Relaxed structures: SiS2

In SiS2, one Si atom in 12 (site 1 of 3) was replaced by Ge or Bi. All runs used one cell of 36 atoms, in which the atoms and the lattice relaxed.

Ge substituting for Si (site 1 of 3) in SiS2 (P21/c), 1 in 12, relaxed in r2SCAN (VASP):
36
Lattice="7.3972 0.0208 -0.0086 0.021 7.5382 0.0073 -3.1031 0.0062 14.7565" pbc="T T T"
S 2.865 6.669 1.042
S 2.754 2.759 1.196
S 6.5 6.582 1.162
S 6.474 2.947 1.411
Si 0.972 2.808 2.393
Si 6.456 4.837 2.404
S 0.951 4.693 3.39
S 1.196 1.082 3.623
S 4.738 4.819 3.688
S 4.84 0.898 3.943
Si 4.894 6.548 4.946
Ge -0.588 1.085 4.967
S -0.633 6.638 5.98
S 3.105 6.491 6.136
S -0.623 2.897 6.272
S 3.015 2.89 6.368
Si 1.166 2.819 7.437
Si 3.163 4.76 7.392
S 1.33 4.673 8.486
S 1.183 1.04 8.628
S 4.961 4.767 8.557
S 4.912 0.863 8.797
Si -0.608 0.983 9.811
Si 4.921 6.513 9.797
S -0.593 6.627 10.798
S -0.437 2.711 11.06
S 3.2 6.51 11.077
S 3.358 2.881 11.341
Si -2.157 2.719 12.341
Si 3.362 4.776 12.32
S -2.157 4.609 13.331
S 1.573 4.829 13.504
S -2.194 0.976 13.584
S 1.454 0.902 13.683
Si -0.396 0.997 14.747
Si 1.613 6.581 14.735

Ge substituting for Si (site 1 of 3) in SiS2 (P21/c), 1 in 12, relaxed in PBEsol (GPAW):
36
Lattice="7.3663 0.0216 -0.0206 0.0216 7.5734 0.0089 -3.1146 0.0096 14.3241" pbc="T T T"
S 2.789 2.81 1.137
S 6.523 6.62 1.105
S 2.861 6.729 1.09
S 6.449 2.954 1.326
Si 0.99 2.829 2.324
Si 6.435 4.852 2.328
S 0.958 4.709 3.354
S 1.228 1.072 3.523
S 4.673 4.828 3.564
S 4.799 0.9 3.753
Ge -0.602 1.083 4.822
Si 4.842 6.59 4.788
S -0.646 6.661 5.843
S 3.035 6.566 5.967
S -0.682 2.92 6.109
S 2.983 2.937 6.096
Si 1.151 2.831 7.216
Si 3.134 4.79 7.171
S 1.318 4.669 8.315
S 4.975 4.785 8.282
S 1.211 1.008 8.351
S 4.881 0.879 8.491
Si -0.598 0.982 9.524
Si 4.892 6.554 9.501
S -0.595 6.665 10.543
S -0.414 2.742 10.741
S 3.128 6.56 10.734
S 3.311 2.901 10.935
Si 3.303 4.794 11.944
Si -2.177 2.741 11.976
S -2.175 4.641 12.974
S 1.498 4.816 13.12
S 1.418 0.879 13.194
S -2.257 0.977 13.201
Si -0.416 1.008 14.308
Si 1.581 6.61 14.3

Bi substituting for Si (site 1 of 3) in SiS2 (P21/c), 1 in 12, spin-polarized, relaxed in r2SCAN (VASP):
36
Lattice="7.5117 0.1196 0.0035 0.1219 7.5439 0.0505 -3.1281 0.0539 14.9815" pbc="T T T"
S 3.018 6.681 1.005
S 2.886 2.826 1.094
S 6.642 6.648 1.271
S 6.711 3.007 1.449
Si 1.155 2.809 2.351
Si 6.639 4.882 2.481
S 1.043 4.667 3.418
S 1.364 1.091 3.568
S 4.301 0.743 3.788
S 4.932 4.738 3.789
Bi -0.912 1.512 4.771
Si 4.874 6.563 4.983
S -0.759 6.747 5.91
S 3.161 6.453 6.281
S 3.151 2.936 6.685
S -0.486 3.265 6.692
Si 3.332 4.832 7.661
Si 1.288 2.925 7.757
S 1.228 1.071 8.832
S 5.147 4.942 8.801
S 1.568 4.746 8.856
S 5.057 1.024 8.995
Si -0.574 1.019 10
Si 5.119 6.683 10.042
S -0.502 6.667 11.028
S -0.378 2.739 11.261
S 3.402 6.687 11.336
S 3.533 3.036 11.558
Si -2.096 2.766 12.541
Si 3.556 4.929 12.543
S -2.078 4.653 13.538
S 1.779 4.931 13.743
S -2.133 1.029 13.791
S 1.548 0.981 13.892
Si -0.321 1.071 14.924
Si 1.776 6.666 14.989

Bi substituting for Si (site 1 of 3) in SiS2 (P21/c), 1 in 12, spin-polarized, relaxed in PBEsol (GPAW):
36
Lattice="7.4801 0.1233 -0.0291 0.1256 7.5015 0.0487 -3.1797 0.0517 14.6203" pbc="T T T"
S 2.935 2.858 1.045
S 3.016 6.642 1.03
S 6.665 6.64 1.239
S 6.727 2.969 1.38
Si 1.215 2.796 2.326
Si 6.628 4.851 2.43
S 1.056 4.637 3.438
S 1.46 1.056 3.535
S 4.224 0.792 3.629
S 4.857 4.692 3.659
Bi -0.908 1.507 4.58
Si 4.807 6.548 4.823
S -0.763 6.698 5.738
S 3.083 6.482 6.119
S 3.063 2.933 6.419
S -0.611 3.233 6.526
Si 1.213 2.904 7.534
Si 3.26 4.809 7.45
S 1.209 1.023 8.579
S 5.108 4.887 8.553
S 4.989 1.036 8.694
S 1.503 4.712 8.675
Si -0.603 1.005 9.742
Si 5.042 6.654 9.767
S -0.549 6.621 10.811
S -0.386 2.746 10.987
S 3.288 6.685 11.025
S 3.459 3.013 11.187
Si -2.14 2.754 12.229
Si 3.469 4.901 12.204
S -2.123 4.645 13.239
S 1.692 4.849 13.416
S -2.22 1.004 13.472
S 1.481 0.959 13.479
Si -0.374 1.066 14.556
Si 1.719 6.618 14.623
